Relaxed structures: SnS

The crystal structure of SnS was changed from Pnma to zinc blende, NiAs type or rocksalt. The composition was held, and the atoms and the lattice relaxed within each structure's symmetry.

SnS (F-43m), unstable to distortion according to a learned potential, relaxed in rVV10:
{"group": "F-43m", "cell": {"a": 6.522}, "sites": [["S", "4d", 0.25, 0.25, 0.75], ["Sn", "4a", 0, 0, 0]]}

SnS (P63/mmc), unstable to distortion according to a learned potential, relaxed in rVV10:
{"group": "P6_3/mmc", "cell": {"a": 4.049, "c": 7.326}, "sites": [["S", "2c", "1/3", "2/3", 0.25], ["Sn", "2a", 0, 0, 0]]}

SnS (Fm-3m), relaxed in rVV10:
{"group": "Fm-3m", "cell": {"a": 5.891}, "sites": [["S", "4a", 0, 0, 0], ["Sn", "4b", 0, 0, 0.5]]}
